Ta2W4CN5 (Cm)

This crystal was built from TaW2N3 (Amm2; itself made from WN by substitution) by replacing 16.7% of the N by C in an ordered pattern.

Method
Structure relaxed by r2SCAN in the program VASP. Relaxed separately: PBEsol (GPAW), the machine-learned potential PET-OMat-S and rev-vdW-DF2 (VASP).

Computing times, on virtual CPUs of a shared Intel Xeon server
Method | k-points | One run
r2SCAN (VASP) | 8×8×4 | not given
r2SCAN (GPAW) | 8×8×4 | 7 min on 8 CPUs
PBEsol (GPAW) | 8×8×4 | 3.9 min on 8 CPUs
rev-vdW-DF2 (VASP) | 8×8×4 | not given
PET-OMat-S | n/a | under 1 s on 1 CPU
One run is the wall time to compute the 12-atom cell from scratch, at fixed geometry with those k-points, plus any analysis of its bands, orbitals and charges, which differs between methods.

The formation energy's elemental references include diamond-cubic C. The density of states is a broadened average over interpolated bands, and can be 20% or more from the value at the Fermi level itself.

Structure
The crystal is monoclinic (Cm). Its primitive cell in extended XYZ format, in Å:
12
Lattice="2.8747 2.902 0.0002 -2.8747 2.902 0.0002 0 -1.4505 7.5367" pbc="T T T"
C 0 0 1.622
N 0 2.901 1.655
N 0 4.338 4.217
N 0 1.466 4.219
N 0 -0.002 6.696
N 0 2.907 6.7
Ta -1.438 1.45 2.51
Ta 1.438 1.45 2.51
W -1.448 1.452 7.518
W 1.448 1.452 7.518
W -1.44 2.903 5.053
W 1.44 2.903 5.053

Properties
Property | r2SCAN | PBEsol | PET-OMat-S | rev-vdW-DF2
Formation energy (eV/atom) | −0.541 | −0.606 | −0.515 | −0.603
Volume per atom (Å³) | 10.48 | 10.30 | 10.61 | 10.46
Bulk modulus (GPa) | n/a | n/a | 357 | n/a
Density of states within 0.4 eV of E_F (states/eV per atom) | 0.39 | 0.39 | n/a | 0.40

It has no band gap in r2SCAN, and the states at the Fermi level are mainly W d.

Stability
At 0 K, PET-OMat-S finds no imaginary vibration in a supercell of 48 atoms. Its r2SCAN energy of mixing from TaW2N3 and TaW2C3 in the Amm2 structure is −41 meV/atom.